Crystal record: AgHgSbSe2 (P21/m)

The starting structure is a calculated one from the Alexandria database (agm004998851).

How was it computed?
Structure relaxed by PBEsol in the program VASP. Relaxed separately: r2SCAN (VASP).

Computing times, on virtual CPUs of a shared Intel Xeon server
Method | k-points | One run
PBEsol (VASP) | 4×4×3 | 2.4 min on 1 CPU
r2SCAN (VASP) | 4×4×3 | 3.7 min on 4 CPUs
HSE06 (VASP) | 3×3×2 | 4.3 min on 8 CPUs
One run is the wall time to compute the 10-atom cell from scratch, at fixed geometry with those k-points, plus any analysis of its bands, orbitals and charges, which differs between methods. Semilocal runs correct the energies, forces and stresses of HSE06 (VASP) for a coarse k-mesh, and a single run's time leaves them out.

A machine-learned potential finds that this structure, once disturbed, distorts and gains at least 31 meV per atom. Relaxed with PBEsol (GPAW) in place of PBEsol (VASP), this cell has proportions that differ by 3%, so its geometry is uncertain. Spin-orbit coupling is left out of the properties listed below, though the crystal holds Hg and Sb.

Where are the atoms?
data_AgHgSbSe2
_symmetry_space_group_name_H-M 'P21/m'
_symmetry_Int_Tables_number 11
_cell_length_a 6.271
_cell_length_b 5.547
_cell_length_c 8.31
_cell_angle_alpha 90
_cell_angle_beta 108.89
_cell_angle_gamma 90
loop_
_atom_site_label
_atom_site_fract_x
_atom_site_fract_y
_atom_site_fract_z
Se1 0.181 0.25 0.6434
Se2 0.2149 0.25 0.1984
Ag1 0.0295 0.75 0.1241
Sb1 0.8811 0.25 0.3159
Hg1 0.4409 0.75 0.0419

What does the calculation predict?
Band gap (eV): PBEsol gives 0.00, r2SCAN gives 0.50
Formation energy (eV/atom): PBEsol gives −0.038, r2SCAN gives −0.101
Volume per atom (Å³): PBEsol gives 27.35, r2SCAN gives 31.21

It has no band gap in PBEsol. MS-PBEl in the program VASP has no result, as its relaxation didn't settle in 14 steps. The machine-learned potential PET-OMat-S has no result, as it relaxes the parent to another structure.